Relaxed structures: Cu2CdO4

In Cu2CdO4, one Cd atom in 4 was replaced by Al, In or Hg. All runs used one cell of 28 atoms, in which the atoms and the lattice relaxed.

Cu2CdO4 (I41/a), relaxed in r2SCAN:
{"group": "I4_1/a", "origin": 2, "cell": {"a": 5.648, "c": 9.355}, "sites": [["Cd", "4b", 0, 0.25, 0.625], ["Cu", "8c", 0, 0, 0], ["O", "16f", 0.1422, 0.0284, 0.8251]]}

Cu2CdO4 (I41/a), relaxed in r2SCAN+SOC:
{"group": "I4_1/a", "origin": 2, "cell": {"a": 5.648, "c": 9.355}, "sites": [["Cd", "4b", 0, 0.25, 0.625], ["Cu", "8c", 0, 0, 0], ["O", "16f", 0.1422, 0.0284, 0.8251]]}

Cu2CdO4 (I41/a), relaxed in HISS+SOC:
{"group": "I4_1/a", "origin": 2, "cell": {"a": 5.657, "c": 9.186}, "sites": [["Cd", "4b", 0, 0.25, 0.625], ["Cu", "8c", 0, 0, 0], ["O", "16f", 0.1365, 0.0232, 0.823]]}

Al substituting for Cd in Cu2CdO4 (I41/a), 1 in 4, relaxed in r2SCAN:
28
Lattice="-5.4917 -0.0361 0 -0.0361 -5.4885 0 0 0 9.5115" pbc="T T T"
Cd -2.766 -2.766 0.035
O -1.631 -4.692 0.413
O -3.901 -0.84 0.413
Cu -0.072 -4.208 1.193
Cu -5.461 -1.324 1.193
O -3.894 -3.901 1.981
O -1.639 -1.631 1.981
Al -2.748 -0.022 2.731
O -1.121 -4.368 2.765
O -4.411 -1.164 2.765
Cu -4.075 -2.852 3.52
Cu -1.457 -2.68 3.52
O -3.517 -4.456 4.243
O -2.015 -1.076 4.243
Cd -0.002 -0.004 4.769
O -1.232 -3.486 5.171
O -4.3 -2.045 5.171
Cu -2.756 -4.155 5.919
Cu -2.776 -1.377 5.919
O -4.321 -4.738 6.658
O -1.211 -0.794 6.658
Cd -0.02 -2.748 7.133
O -1.99 -3.929 7.562
O -3.543 -1.603 7.562
Cu -1.417 -5.487 8.303
Cu -4.115 -0.045 8.303
O -4.749 -3.992 9.071
O -0.783 -1.54 9.071

Al substituting for Cd in Cu2CdO4 (I41/a), 1 in 4, relaxed in PBEsol:
28
Lattice="-5.4841 -0.0305 0 -0.0305 -5.4828 0 0 0 9.471" pbc="T T T"
Cd -2.759 -2.76 0.026
O -1.644 -4.692 0.436
O -3.875 -0.828 0.436
Cu -0.07 -4.2 1.195
Cu -5.449 -1.321 1.195
O -3.878 -3.885 1.962
O -1.641 -1.635 1.962
Al -2.744 -0.019 2.665
O -1.107 -4.366 2.762
O -4.412 -1.155 2.762
Cu -4.066 -2.842 3.504
Cu -1.453 -2.678 3.504
O -3.513 -4.451 4.216
O -2.006 -1.07 4.216
Cd -0.002 -0.004 4.747
O -1.217 -3.486 5.152
O -4.302 -2.035 5.152
Cu -2.749 -4.149 5.89
Cu -2.77 -1.372 5.89
O -4.318 -4.722 6.63
O -1.201 -0.798 6.63
Cd -0.017 -2.745 7.102
O -1.978 -3.919 7.536
O -3.541 -1.601 7.536
Cu -1.412 -5.483 8.275
Cu -4.107 -0.037 8.275
O -4.742 -3.975 9.031
O -0.777 -1.546 9.031

Al substituting for Cd in Cu2CdO4 (I41/a), 1 in 4, relaxed in r2SCAN+SOC:
28
Lattice="-5.4913 -0.036 0 -0.036 -5.4884 0 0 0 9.5121" pbc="T T T"
Cd -2.766 -2.766 0.035
O -1.631 -4.691 0.412
O -3.901 -0.841 0.412
Cu -0.071 -4.208 1.193
Cu -5.46 -1.324 1.193
O -3.893 -3.902 1.982
O -1.638 -1.63 1.982
Al -2.748 -0.022 2.732
O -1.121 -4.368 2.764
O -4.411 -1.164 2.764
Cu -4.074 -2.852 3.521
Cu -1.457 -2.68 3.521
O -3.517 -4.456 4.243
O -2.015 -1.076 4.243
Cd -0.002 -0.004 4.77
O -1.231 -3.487 5.171
O -4.3 -2.045 5.171
Cu -2.756 -4.155 5.919
Cu -2.776 -1.376 5.919
O -4.321 -4.738 6.659
O -1.211 -0.794 6.659
Cd -0.02 -2.748 7.133
O -1.989 -3.928 7.562
O -3.543 -1.603 7.562
Cu -1.417 -5.487 8.303
Cu -4.114 -0.045 8.303
O -4.748 -3.992 9.071
O -0.784 -1.54 9.071

Al substituting for Cd in Cu2CdO4 (I41/a), 1 in 4, relaxed in HSE06:
28
Lattice="-5.5106 -0.0396 0 -0.0396 -5.5043 0 0 0 9.477" pbc="T T T"
Cd -2.777 -2.776 0.029
O -1.625 -4.697 0.405
O -3.93 -0.854 0.405
Cu -0.076 -4.22 1.185
Cu -5.478 -1.332 1.185
O -3.93 -3.908 1.977
O -1.625 -1.643 1.977
O -1.125 -4.368 2.75
O -4.43 -1.184 2.75
Al -2.757 -0.023 2.734
Cu -4.091 -2.866 3.51
Cu -1.464 -2.685 3.51
O -3.528 -4.463 4.229
O -2.026 -1.088 4.229
Cd -0.002 -0.004 4.761
O -1.255 -3.498 5.153
O -4.299 -2.053 5.153
Cu -2.767 -4.172 5.9
Cu -2.788 -1.38 5.9
O -4.323 -4.758 6.636
O -1.231 -0.793 6.636
Cd -0.022 -2.756 7.108
O -1.999 -3.951 7.531
O -3.556 -1.6 7.531
Cu -1.424 -5.498 8.271
Cu -4.13 -0.053 8.271
O -4.77 -4.026 9.039
O -0.784 -1.525 9.039

In substituting for Cd in Cu2CdO4 (I41/a), 1 in 4, relaxed in r2SCAN:
{"group": "P-4", "cell": {"a": 5.601, "c": 9.405}, "sites": [["Cd", "1d", 0.5, 0.5, 0.5], ["Cd", "2g", 0, 0.5, 0.747], ["Cu", "4h", 0.0007, 0.248, 0.3745], ["Cu", "4h", 0.2458, 0.5065, 0.1246], ["In", "1a", 0, 0, 0], ["O", "4h", 0.1395, 0.7907, 0.1975], ["O", "4h", 0.1409, 0.2801, 0.5497], ["O", "4h", 0.2166, 0.6609, 0.9513], ["O", "4h", 0.2784, 0.3641, 0.2995]]}

In substituting for Cd in Cu2CdO4 (I41/a), 1 in 4, relaxed in PBEsol:
{"group": "P-4", "cell": {"a": 5.593, "c": 9.391}, "sites": [["Cd", "1d", 0.5, 0.5, 0.5], ["Cd", "2g", 0, 0.5, 0.7465], ["Cu", "4h", 0.0007, 0.2481, 0.3743], ["Cu", "4h", 0.2461, 0.5059, 0.1244], ["In", "1a", 0, 0, 0], ["O", "4h", 0.1415, 0.7911, 0.1977], ["O", "4h", 0.1429, 0.2812, 0.5495], ["O", "4h", 0.2153, 0.6604, 0.9509], ["O", "4h", 0.2801, 0.3621, 0.2994]]}

In substituting for Cd in Cu2CdO4 (I41/a), 1 in 4, relaxed in r2SCAN+SOC:
{"group": "P-4", "cell": {"a": 5.601, "c": 9.405}, "sites": [["Cd", "1d", 0.5, 0.5, 0.5], ["Cd", "2g", 0, 0.5, 0.7469], ["Cu", "4h", 0.0006, 0.248, 0.3744], ["Cu", "4h", 0.2459, 0.5065, 0.1246], ["In", "1a", 0, 0, 0], ["O", "4h", 0.1395, 0.7907, 0.1975], ["O", "4h", 0.1409, 0.2801, 0.5497], ["O", "4h", 0.2166, 0.6609, 0.9512], ["O", "4h", 0.2785, 0.3641, 0.2995]]}

Hg substituting for Cd in Cu2CdO4 (I41/a), 1 in 4, relaxed in r2SCAN:
{"group": "P-4", "cell": {"a": 5.676, "c": 9.357}, "sites": [["Cd", "1d", 0.5, 0.5, 0.5], ["Cd", "2g", 0, 0.5, 0.749], ["Cu", "4h", 0.0009, 0.2508, 0.3755], ["Cu", "4h", 0.2519, 0.4965, 0.1255], ["Hg", "1a", 0, 0, 0], ["O", "4h", 0.1425, 0.7727, 0.201], ["O", "4h", 0.1434, 0.2769, 0.5502], ["O", "4h", 0.2228, 0.633, 0.9493], ["O", "4h", 0.2794, 0.3551, 0.3004]]}

Hg substituting for Cd in Cu2CdO4 (I41/a), 1 in 4, relaxed in PBEsol:
{"group": "P-4", "cell": {"a": 5.658, "c": 9.358}, "sites": [["Cd", "1d", 0.5, 0.5, 0.5], ["Cd", "2g", 0, 0.5, 0.749], ["Cu", "4h", 0.0009, 0.2508, 0.3755], ["Cu", "4h", 0.2518, 0.4968, 0.1255], ["Hg", "1a", 0, 0, 0], ["O", "4h", 0.145, 0.7747, 0.2015], ["O", "4h", 0.1457, 0.2787, 0.5498], ["O", "4h", 0.2211, 0.6362, 0.9499], ["O", "4h", 0.281, 0.3529, 0.3]]}

Hg substituting for Cd in Cu2CdO4 (I41/a), 1 in 4, relaxed in r2SCAN+SOC:
{"group": "P-4", "cell": {"a": 5.674, "c": 9.355}, "sites": [["Cd", "1d", 0.5, 0.5, 0.5], ["Cd", "2g", 0, 0.5, 0.7491], ["Cu", "4h", 0.001, 0.2507, 0.3755], ["Cu", "4h", 0.2518, 0.4966, 0.1255], ["Hg", "1a", 0, 0, 0], ["O", "4h", 0.1421, 0.773, 0.2008], ["O", "4h", 0.1433, 0.277, 0.5503], ["O", "4h", 0.2227, 0.6334, 0.9493], ["O", "4h", 0.2795, 0.3553, 0.3005]]}

Hg substituting for Cd in Cu2CdO4 (I41/a), 1 in 4, relaxed in HSE06:
{"group": "P-4", "cell": {"a": 5.717, "c": 9.251}, "sites": [["Cd", "1d", 0.5, 0.5, 0.5], ["Cd", "2g", 0, 0.5, 0.7492], ["Cu", "4h", 0.0011, 0.2506, 0.3754], ["Cu", "4h", 0.2516, 0.4966, 0.1253], ["Hg", "1a", 0, 0, 0], ["O", "4h", 0.1375, 0.7692, 0.1988], ["O", "4h", 0.1392, 0.273, 0.5522], ["O", "4h", 0.2267, 0.6296, 0.9474], ["O", "4h", 0.2756, 0.3595, 0.3023]]}

Hg substituting for Cd in Cu2CdO4 (I41/a), 1 in 4, relaxed in HISS+SOC:
{"group": "P-4", "cell": {"a": 5.698, "c": 9.15}, "sites": [["Cd", "1d", 0.5, 0.5, 0.5], ["Cd", "2g", 0, 0.5, 0.7491], ["Cu", "4h", 0.0012, 0.2505, 0.3753], ["Cu", "4h", 0.2516, 0.4968, 0.1252], ["Hg", "1a", 0, 0, 0], ["O", "4h", 0.1333, 0.7676, 0.1971], ["O", "4h", 0.1354, 0.2709, 0.5536], ["O", "4h", 0.2289, 0.6261, 0.9459], ["O", "4h", 0.2736, 0.3635, 0.3037]]}
